Relaxed structures: SbInSeTe2

One point defect at a time was put into a sheet of SbInSeTe2: Te vacancy (next to 3 Sb); Te-on-Se antisite. The perfect cell has 35 atoms. Its lattice was held, and the atoms relaxed.

A sheet of SbInSeTe2, relaxed in PBEsol (GPAW):
35
Lattice="10.3767 -3.5946 0 -2.0753 10.7838 0 0 0 19.8041" pbc="T T F"
Te 6.226 -1.198 6.538
Te 0 2.396 6.538
Te 4.151 2.396 6.538
Te 8.301 2.396 6.538
Te 2.075 5.991 6.538
Te 6.226 5.991 6.538
Te 0 9.586 6.538
In 0 0 8.042
In 4.151 0 8.042
In 8.301 0 8.042
In 2.075 3.595 8.042
In 6.226 3.595 8.042
In 0 7.189 8.042
In 4.151 7.189 8.042
Se 8.301 -2.396 9.797
Se 2.075 1.198 9.797
Se 6.226 1.198 9.797
Se 0 4.793 9.797
Se 4.151 4.793 9.797
Se 8.301 4.793 9.797
Se 2.075 8.387 9.797
Sb 6.226 -1.198 11.55
Sb 0 2.396 11.55
Sb 4.151 2.396 11.55
Sb 8.301 2.396 11.55
Sb 2.075 5.991 11.55
Sb 6.226 5.991 11.55
Sb 0 9.586 11.55
Te 0 0 13.278
Te 4.151 0 13.278
Te 8.301 0 13.278
Te 2.075 3.595 13.278
Te 6.226 3.595 13.278
Te 0 7.189 13.278
Te 4.151 7.189 13.278

A neutral Te vacancy (next to 3 Sb) in a sheet of SbInSeTe2, 35-atom cell, relaxed in PBEsol (GPAW):
34
Lattice="10.3767 -3.5946 0 -2.0753 10.7838 0 0 0 19.8041" pbc="T T F"
Te -0.003 2.41 6.511
Te 6.216 5.982 6.511
Te 0.013 9.582 6.511
Te 6.207 -1.226 6.554
Te 4.136 2.427 6.554
Te 8.335 2.394 6.554
Te 2.075 5.991 6.555
In 0 0 7.995
In 4.147 0.013 8.038
In 8.291 -0.009 8.038
In 6.239 3.591 8.038
In 2.043 3.601 8.062
In 0.022 7.214 8.062
In 4.162 7.158 8.062
Se 8.326 -2.381 9.77
Se 2.076 1.17 9.77
Se 6.226 1.198 9.773
Se 8.276 4.806 9.77
Se 0.026 4.632 9.864
Se 4.277 4.895 9.864
Se 1.923 8.446 9.864
Sb -0.009 2.28 11.542
Sb 6.331 6.042 11.542
Sb -0.097 9.651 11.542
Sb 6.229 -1.197 11.551
Sb 4.151 2.393 11.551
Sb 8.299 2.398 11.551
Sb 2.075 5.991 11.604
Te 4.125 0.013 13.24
Te 8.303 -0.029 13.24
Te 6.25 3.611 13.24
Te 2.078 3.573 13.263
Te -0.02 7.198 13.263
Te 4.168 7.202 13.263

A neutral Te-on-Se antisite in a sheet of SbInSeTe2, 35-atom cell, relaxed in PBEsol (GPAW):
35
Lattice="10.3767 -3.5946 0 -2.0753 10.7838 0 0 0 19.8041" pbc="T T F"
Te -0.048 2.438 6.428
Te 4.211 2.418 6.428
Te -0.012 9.523 6.428
Te 6.27 -1.23 6.557
Te 8.301 2.396 6.552
Te 2.08 6.045 6.557
Te 6.177 5.968 6.557
In 0 0.016 7.888
In 4.137 -0.008 7.888
In 2.089 3.587 7.888
In 8.324 0.01 8.076
In 6.223 3.57 8.076
In -0.02 7.204 8.076
In 4.151 7.189 8.133
Te 2.075 1.198 9.741
Se 8.298 -2.369 9.81
Se 6.231 1.228 9.812
Se -0.029 4.782 9.812
Se 4.176 4.782 9.81
Se 8.325 4.773 9.812
Se 2.053 8.37 9.81
Sb 6.216 -1.193 11.548
Sb 8.301 2.396 11.525
Sb 2.076 5.979 11.548
Sb 6.236 5.997 11.548
Sb -0.049 2.432 11.642
Sb 4.206 2.421 11.642
Sb -0.006 9.526 11.642
Te 4.158 -0.004 13.319
Te 8.23 0.018 13.324
Te 2.075 3.603 13.319
Te 6.277 3.647 13.324
Te 0.02 7.118 13.324
Te 4.151 7.189 13.264
Te 8.294 7.185 13.319
